Crystal record: Hf2Ir3CuSi4 (P-4m2)

This crystal was modelled from Zr2Ir3CuSi4 (P-4m2) by replacing Zr by Hf.

Method
Our DFT code relaxed the cell in r2SCAN, with our DFT code's soft PAW datasets, plane waves to 500 eV, Gaussian smearing of 0.1 eV. A copy was also relaxed with the hybrid HSE06 (our DFT code), PBEsol (our DFT code) and the machine-learned potential PET-OMat-S.

Computing times, on virtual CPUs of a shared AMD EPYC server
Method | k-points | One run
r2SCAN (our DFT code) | 9×9×4 | 1.7 min on 1 CPU
PBEsol (our DFT code) | 9×9×4 | 82 s on 1 CPU
LAK (VASP) | 9×9×4 | not given
OFR2 (VASP) | 9×9×4 | not given
HSEsol (our DFT code) | 9×9×4 | 92 s on 8 CPUs
HSE06 (our DFT code) | 9×9×4 | 88 s on 8 CPUs
PET-OMat-S | n/a | under 1 s on 1 CPU
One run is the wall time to compute the 10-atom cell from scratch, at fixed geometry with those k-points, plus any analysis of its bands, orbitals and charges, which differs between methods.

A machine-learned potential finds that this structure, once disturbed, distorts and gains at least 22 meV per atom. HSE06 tends to make a metal's bands too wide and its moments too large, so a GGA is often nearer to measurement. The density of states is a broadened average over interpolated bands, and can be 20% or more from the value at the Fermi level itself.

Properties
Property | r2SCAN | HSE06 | PBEsol | PET-OMat-S
Formation energy (eV/atom) | −0.774 | −0.834 | −0.756 | −0.727
Volume per atom (Å³) | 15.28 | 15.29 | 15.12 | 15.50
Bulk modulus (GPa) | 204 | 208 | 205 | 188
Density of states at E_F (states/eV per atom) | 0.51 | 0.34 | 0.58 | n/a
Shear modulus (GPa) | 48 | n/a | 43 | 36
Debye temperature from elasticity (K) | 271 | n/a | 258 | 237
Highest phonon at Γ (cm⁻¹) | n/a | n/a | 447 | 439

It has no band gap in r2SCAN. It has none in HSEsol or HSE06 either.

Stability
At 0 K, PBEsol finds no imaginary vibration at the zone centre, though PET-OMat-S finds a vibration that is very soft or unstable.

Structure
The crystal is tetragonal (P-4m2). Its primitive cell in extended XYZ format, in Å:
10
Lattice="3.8092 0 0 0 3.8092 0 0 0 10.5325" pbc="T T T"
Si 1.905 1.905 5.266
Si 0 0 5.266
Si 0 1.905 9.064
Si 1.905 0 1.469
Cu 1.905 1.905 0
Hf 0 1.905 2.374
Hf 1.905 0 8.159
Ir 0 0 0
Ir 0 1.905 6.73
Ir 1.905 0 3.803